Relaxed structures: HfTiFe2H2

Biaxial strain was applied to HfTiFe2H2 in the (001) plane. Positive strain is tensile. Indices refer to the conventional cell of the ordered crystal (Amm2). The atoms and the rest of the lattice relaxed, so that the only stress is the imposed one.

HfTiFe2H2 (Amm2), -1.6% biaxial strain in the (001) plane, spin-polarized, relaxed in PBE:
{"group": "Amm2", "cell": {"a": 4.128, "b": 2.938, "c": 10.106}, "sites": [["Fe", "2a", 0, 0, 0.5862], ["Fe", "2b", 0.5, 0, 0.4197], ["H", "2a", 0, 0, 0.1747], ["H", "2b", 0.5, 0, 0.826], ["Hf", "2a", 0, 0, 0.858], ["Ti", "2b", 0.5, 0, 0.1354]]}

HfTiFe2H2 (Amm2), -0.8% biaxial strain in the (001) plane, spin-polarized, relaxed in PBE:
{"group": "Amm2", "cell": {"a": 4.161, "b": 2.962, "c": 10.031}, "sites": [["Fe", "2a", 0, 0, 0.5859], ["Fe", "2b", 0.5, 0, 0.4198], ["H", "2a", 0, 0, 0.1739], ["H", "2b", 0.5, 0, 0.8265], ["Hf", "2a", 0, 0, 0.8578], ["Ti", "2b", 0.5, 0, 0.1361]]}

HfTiFe2H2 (Amm2), +0.8% biaxial strain in the (001) plane, spin-polarized, relaxed in PBE:
{"group": "Amm2", "cell": {"a": 4.228, "b": 3.01, "c": 9.871}, "sites": [["Fe", "2a", 0, 0, 0.5855], ["Fe", "2b", 0.5, 0, 0.4198], ["H", "2a", 0, 0, 0.1726], ["H", "2b", 0.5, 0, 0.8271], ["Hf", "2a", 0, 0, 0.8572], ["Ti", "2b", 0.5, 0, 0.1379]]}

HfTiFe2H2 (Amm2), +1.6% biaxial strain in the (001) plane, spin-polarized, relaxed in PBE:
{"group": "Amm2", "cell": {"a": 4.262, "b": 3.034, "c": 9.785}, "sites": [["Fe", "2a", 0, 0, 0.5855], ["Fe", "2b", 0.5, 0, 0.4194], ["H", "2a", 0, 0, 0.1718], ["H", "2b", 0.5, 0, 0.8272], ["Hf", "2a", 0, 0, 0.8569], ["Ti", "2b", 0.5, 0, 0.1392]]}

HfTiFe2H2 (Amm2), +1.6% biaxial strain in the (001) plane, other dimensions held, spin-polarized, relaxed in PBE:
{"group": "Amm2", "cell": {"a": 4.262, "b": 3.034, "c": 9.952}, "sites": [["Fe", "2a", 0, 0, 0.5848], ["Fe", "2b", 0.5, 0, 0.4203], ["H", "2a", 0, 0, 0.1713], ["H", "2b", 0.5, 0, 0.8293], ["Hf", "2a", 0, 0, 0.8575], ["Ti", "2b", 0.5, 0, 0.1367]]}
